Relaxed structures: K3NaAu2Bi2

In K3NaAu2Bi2, one Au atom in 8 was replaced by Zn, Ag or In. All runs used one cell of 32 atoms, in which the atoms and the lattice relaxed.

K3NaAu2Bi2 (Pm), relaxed in r2SCAN:
{"group": "Pm", "cell": {"a": 6.276, "b": 6.502, "c": 6.815, "beta": 105.81}, "sites": [["Au", "2c", 0.5102, 0.254, 0.1656], ["Bi", "1a", 0.783, 0, 0.445], ["Bi", "1b", 0.264, 0.5, 0.8578], ["K", "1a", 0.3566, 0, 0.6786], ["K", "1a", 0.9907, 0, 0.0006], ["K", "1b", 0.0364, 0.5, 0.2972], ["Na", "1b", 0.6714, 0.5, 0.6171]]}

K3NaAu2Bi2 (Pm), relaxed in PBEsol:
{"group": "Pm", "cell": {"a": 6.272, "b": 6.327, "c": 6.783, "beta": 105.45}, "sites": [["Au", "2c", 0.5091, 0.247, 0.1645], ["Bi", "1a", 0.7892, 0, 0.4501], ["Bi", "1b", 0.2653, 0.5, 0.8608], ["K", "1a", 0.357, 0, 0.6721], ["K", "1a", 0.9831, 0, 0.9977], ["K", "1b", 0.0387, 0.5, 0.3004], ["Na", "1b", 0.671, 0.5, 0.6173]]}

Zn substituting for Au in K3NaAu2Bi2 (Pm), 1 in 8, relaxed in r2SCAN (doubtful: the result may have an error that comes from the set-up or the analysis):
32
Lattice="-4.4221 6.4308 -6.5768 4.4429 6.4873 6.6187 8.1371 -0.0078 -6.626" pbc="T T T"
Bi 1.496 6.427 -10.163
K 4.729 6.423 -8.686
K -1.572 6.401 -8.535
Bi 3.783 3.106 -7.619
Bi 3.82 9.755 -7.564
K 7.989 6.437 -6.664
K 2.049 6.468 -6.53
Au 4.746 1.518 -5.558
Au 4.758 4.548 -5.463
Au -1.559 4.721 -5.459
Au 4.806 11.348 -5.51
Au 4.826 8.324 -5.416
Zn -1.418 8.558 -5.443
K 1.55 3.137 -4.716
K 7.751 3.216 -4.583
K 7.834 9.704 -4.607
K 1.809 9.802 -4.495
Bi -0.425 6.656 -3.886
Bi 5.824 6.401 -3.753
Na -1.379 3.111 -2.604
Na 4.881 3.186 -2.564
Na 5.021 9.69 -2.478
K 9.095 6.451 -2.347
Na -1.267 9.793 -2.327
K 2.747 6.438 -2.171
Bi 1.77 3.265 -0.94
Bi 1.918 9.598 -0.844
K 6.223 6.43 -0.097
K 12.343 6.49 0.009
Au 2.883 7.923 1.109
Au 2.956 4.729 1.208
Bi 4.209 6.42 2.973

Zn substituting for Au in K3NaAu2Bi2 (Pm), 1 in 8, relaxed in PBEsol (doubtful: the result may have an error that comes from the set-up or the analysis):
32
Lattice="-4.4035 6.3222 -6.5397 4.4189 6.3673 6.5746 8.118 -0.0076 -6.5987" pbc="T T T"
Bi 1.494 6.311 -10.075
K 4.732 6.311 -8.645
K -1.541 6.291 -8.43
Bi 3.769 3.029 -7.608
Bi 3.788 9.605 -7.57
K 7.949 6.329 -6.646
K 2.084 6.349 -6.469
Au 4.726 1.438 -5.562
Au 4.773 11.197 -5.526
Au 4.762 4.384 -5.417
Au -1.522 4.536 -5.395
Au 4.826 8.273 -5.379
Zn -1.41 8.426 -5.406
K 1.602 3.054 -4.664
K 7.731 3.14 -4.564
K 7.815 9.552 -4.58
K 1.815 9.651 -4.486
Bi -0.422 6.513 -3.87
Bi 5.785 6.299 -3.77
Na -1.37 3.066 -2.559
Na 4.888 3.119 -2.523
Na 4.991 9.525 -2.455
K 9.071 6.336 -2.43
Na -1.284 9.622 -2.292
K 2.742 6.321 -2.198
Bi 1.749 3.228 -0.93
Bi 1.868 9.407 -0.871
K 6.178 6.319 -0.154
K 12.253 6.368 -0.013
Au 2.879 7.8 1.1
Au 2.928 4.721 1.159
Bi 4.226 6.315 2.957

Ag substituting for Au in K3NaAu2Bi2 (Pm), 1 in 8, relaxed in r2SCAN:
32
Lattice="-4.5094 6.4504 -6.614 4.4813 6.4359 6.6183 8.1184 -0.0204 -6.55" pbc="T T T"
Bi 1.472 6.436 -10.224
K 4.644 6.439 -8.688
Bi 3.755 3.196 -7.468
Bi 3.726 9.67 -7.479
K 1.74 6.445 -6.585
K 8.051 6.41 -6.538
Ag -1.609 8.06 -5.553
Au 4.721 1.561 -5.48
Au 4.718 4.827 -5.477
Au -1.599 5.051 -5.545
Au 4.731 8.074 -5.475
Au 4.725 11.274 -5.478
K 1.424 3.239 -4.65
K 7.76 3.205 -4.565
K 7.824 9.671 -4.551
K 1.582 9.647 -4.531
Bi 5.921 6.445 -3.617
Bi -0.333 6.534 -3.611
Na 4.837 3.197 -2.506
Na -1.348 3.302 -2.481
Na -1.375 9.656 -2.457
Na 4.953 9.665 -2.463
K 2.777 12.862 -2.242
K 2.811 6.429 -2.063
K 9.116 6.429 -2.135
Bi 1.814 3.158 -0.987
Bi 1.984 9.712 -0.82
K 6.229 6.398 0.002
K 12.435 6.402 -0.018
Au 2.902 4.606 1.093
Au 2.903 8.019 1.132
Bi 4.098 6.301 2.892

Ag substituting for Au in K3NaAu2Bi2 (Pm), 1 in 8, relaxed in PBEsol:
32
Lattice="-4.5028 6.3125 -6.5847 4.4828 6.2982 6.5833 8.0937 -0.0121 -6.5045" pbc="T T T"
Bi 1.473 6.297 -10.145
K -1.687 6.299 -8.811
K 4.641 6.302 -8.673
Bi 3.742 3.134 -7.42
Bi 3.709 9.462 -7.44
K 1.706 6.31 -6.565
K 7.994 6.28 -6.517
Au -1.605 4.926 -5.515
Ag -1.601 7.896 -5.51
Au 4.7 1.505 -5.449
Au 4.698 4.762 -5.448
Au 4.712 7.882 -5.446
Au 4.707 11.049 -5.449
K 1.45 3.168 -4.599
K 7.744 3.145 -4.524
K 1.578 9.448 -4.506
K 7.812 9.465 -4.512
Bi 5.933 6.315 -3.568
Bi -0.32 6.378 -3.591
Na 4.838 3.137 -2.476
Na -1.357 3.199 -2.499
Na -1.375 9.451 -2.45
Na 4.932 9.46 -2.448
K 2.817 6.297 -2.098
K 9.112 6.292 -2.143
Bi 1.823 3.115 -0.956
Bi 1.963 9.492 -0.83
K 6.185 6.268 0.001
K 12.401 6.28 0.002
Au 2.904 4.565 1.103
Au 2.899 7.825 1.113
Bi 4.129 6.201 2.919

In substituting for Au in K3NaAu2Bi2 (Pm), 1 in 8, relaxed in r2SCAN (doubtful: the result may have an error that comes from the set-up or the analysis):
32
Lattice="-4.5826 6.3362 -6.6933 4.5576 6.3613 6.7334 8.1548 -0.0367 -6.5777" pbc="T T T"
Bi 1.428 6.402 -10.26
K 4.698 6.296 -8.761
Bi 3.703 3.105 -7.546
Bi 3.91 9.5 -7.435
K 1.816 6.266 -6.627
K 8.043 6.366 -6.454
In -1.369 7.828 -5.822
Au -1.621 4.924 -5.596
Au 4.712 1.566 -5.492
Au 4.718 4.657 -5.491
Au 4.783 7.807 -5.472
Au 4.783 11.202 -5.464
K 1.462 3.138 -4.679
K 7.801 3.162 -4.476
K 1.733 9.443 -4.494
K 7.797 9.564 -4.53
Bi -0.218 6.158 -3.518
Bi 5.884 6.216 -3.535
Na -1.454 3.19 -2.611
Na 4.762 3.14 -2.479
Na -1.281 9.514 -2.514
Na 4.969 9.611 -2.296
K 9.161 6.32 -2.182
K 2.861 6.408 -1.799
Bi 1.566 3.227 -1.04
Bi 1.856 9.714 -0.867
K 12.403 6.343 -0.052
K 6.361 6.255 0.023
Au 2.956 4.297 1.224
Au 2.885 8.24 1.242
Bi 4.051 6.297 2.77
K 7.266 6.408 4.29

In substituting for Au in K3NaAu2Bi2 (Pm), 1 in 8, relaxed in PBEsol (doubtful: the result may have an error that comes from the set-up or the analysis):
32
Lattice="-4.5515 6.2443 -6.6339 4.5437 6.2725 6.6652 8.13 -0.0208 -6.5257" pbc="T T T"
Bi 1.444 6.332 -10.15
K 4.722 6.217 -8.719
Bi 3.703 3.076 -7.506
Bi 3.909 9.376 -7.378
K 1.802 6.178 -6.579
K 8.03 6.296 -6.404
In -1.413 7.696 -5.723
Au 4.712 1.568 -5.45
Au 4.717 4.608 -5.453
Au -1.593 4.831 -5.528
Au 4.765 7.67 -5.444
Au 4.771 11.084 -5.428
K 1.489 3.082 -4.648
K 1.721 9.31 -4.469
K 7.783 9.45 -4.502
K 7.778 3.132 -4.447
Bi -0.166 6.027 -3.462
Bi 5.893 6.139 -3.494
Na -1.448 3.12 -2.579
Na -1.266 9.365 -2.486
Na 4.756 3.115 -2.442
Na 4.943 9.472 -2.322
K 9.153 6.237 -2.198
K 2.89 6.336 -1.79
Bi 1.555 3.207 -1.05
Bi 1.843 9.589 -0.878
K 12.356 6.282 -0.067
K 6.343 6.185 0.014
Au 2.942 4.25 1.192
Au 2.9 8.149 1.226
Bi 4.056 6.21 2.744
K 7.252 6.332 4.238
